Computed properties of In4Ga4P5As3 (Cm)

The starting structure is that of InP (F-43m), with 3/8 of the P replaced by As and 1/2 of the In replaced by Ga in one ordered arrangement.

How was it computed?
We optimised the atoms and lattice with plane-wave PBE in VASP, keeping the symmetry. We then ran the hybrid HSE06 (VASP) on the result. For comparison we relaxed it with the machine-learned potential SevenNet-l3i5.

Computing times, on virtual CPUs of a shared server
Method | k-points | One run
PBE (VASP) | 4×4×4 | not given
MS2 (GPAW) | 4×4×4 | 13 min on 8 CPUs
HSE06 (VASP) | 2×2×2 | not given
SevenNet-l3i5 | n/a | 1 s on 1 CPU
One run is the wall time to compute the 16-atom cell from scratch, at fixed geometry with those k-points, plus any analysis of its bands, orbitals and charges, which differs between methods.

The formation energy's elemental references include orthorhombic P.

Where are the atoms?
The crystal is monoclinic (Cm). Its primitive cell in extended XYZ format, in Å:
16
Lattice="-4.1063 -2.4419 6.7179 4.1063 -2.4419 6.7179 0 7.1445 0" pbc="T T T"
P 0 -0.026 12.511
P 0 2.434 5.834
P 2.052 -1.343 5.948
P -2.052 -1.343 5.948
P 0 -2.372 9.165
Ga 0 -2.439 6.721
Ga 0 -0.155 10.099
Ga 0 2.259 13.378
Ga 0 2.376 3.424
As -2.038 1.012 9.301
As 2.038 1.012 9.301
As 0 0.077 2.453
In 2.012 -3.641 10.109
In -2.012 -3.641 10.109
In -2.059 1.13 6.67
In 2.059 1.13 6.67

What does the calculation predict?
Band gap (eV): PBE gives 0.28, HSE06 gives 1.10
Formation energy (eV/atom): PBE gives −0.285, SevenNet-l3i5 gives −0.303
Volume per atom (Å³): PBE gives 24.64, SevenNet-l3i5 gives 24.65
Bulk modulus (GPa): SevenNet-l3i5 gives 59

The PBE gap is so narrow that the bands may be crossed or inverted. The tight-binding model GFN1-xTB has no result, as it failed a test of convergence.

What is known of its stability?
At 0 K, SevenNet-l3i5 finds no imaginary vibration at the zone centre.